Relaxed structures: GaAlAsSb

In GaAlAsSb, every Al atom was replaced by B or In. Each began in the structure of GaAlAsSb, and the atoms and the lattice relaxed within its symmetry.

GaAlAsSb (Pmm2), relaxed in OFR2 (VASP):
{"group": "Pmm2", "cell": {"a": 4.166, "b": 4.166, "c": 5.894}, "sites": [["Al", "1d", 0.5, 0.5, 0.4808], ["As", "1c", 0.5, 0, 0.2502], ["Ga", "1a", 0, 0, 0.0172], ["Sb", "1b", 0, 0.5, 0.7518]]}

GaAlAsSb (Pmm2), relaxed in LDA (SIESTA):
{"group": "Pmm2", "cell": {"a": 4.162, "b": 4.162, "c": 5.886}, "sites": [["Al", "1d", 0.5, 0.5, 0.5186], ["As", "1b", 0, 0.5, 0.7492], ["Ga", "1a", 0, 0, 0.9832], ["Sb", "1c", 0.5, 0, 0.249]]}

GaBAsSb (Pmm2), relaxed in r2SCAN (our DFT code):
{"group": "Pmm2", "cell": {"a": 3.81, "b": 3.849, "c": 5.595}, "sites": [["As", "1b", 0, 0.5, 0.7187], ["B", "1d", 0.5, 0.5, 0.5146], ["Ga", "1a", 0, 0, 0.9803], ["Sb", "1c", 0.5, 0, 0.2864]]}

GaBAsSb (Pmm2), relaxed in OFR2 (VASP):
{"group": "Pmm2", "cell": {"a": 3.803, "b": 3.842, "c": 5.576}, "sites": [["As", "1b", 0, 0.5, 0.719], ["B", "1d", 0.5, 0.5, 0.5149], ["Ga", "1a", 0, 0, 0.9805], ["Sb", "1c", 0.5, 0, 0.2856]]}

GaBAsSb (Pmm2), relaxed in LDA (SIESTA):
{"group": "Pmm2", "cell": {"a": 3.788, "b": 3.83, "c": 5.565}, "sites": [["As", "1b", 0, 0.5, 0.7173], ["B", "1d", 0.5, 0.5, 0.5147], ["Ga", "1a", 0, 0, 0.9808], ["Sb", "1c", 0.5, 0, 0.2873]]}

GaInAsSb (Pmm2), relaxed in r2SCAN (our DFT code):
{"group": "Pmm2", "cell": {"a": 4.299, "b": 4.338, "c": 6.154}, "sites": [["As", "1c", 0.5, 0, 0.233], ["Ga", "1a", 0, 0, 0.0155], ["In", "1d", 0.5, 0.5, 0.4817], ["Sb", "1b", 0, 0.5, 0.7699]]}

GaInAsSb (Pmm2), relaxed in LDA (SIESTA):
{"group": "Pmm2", "cell": {"a": 4.273, "b": 4.307, "c": 6.095}, "sites": [["As", "1c", 0.5, 0, 0.2334], ["Ga", "1a", 0, 0, 0.0152], ["In", "1d", 0.5, 0.5, 0.4825], ["Sb", "1b", 0, 0.5, 0.7689]]}
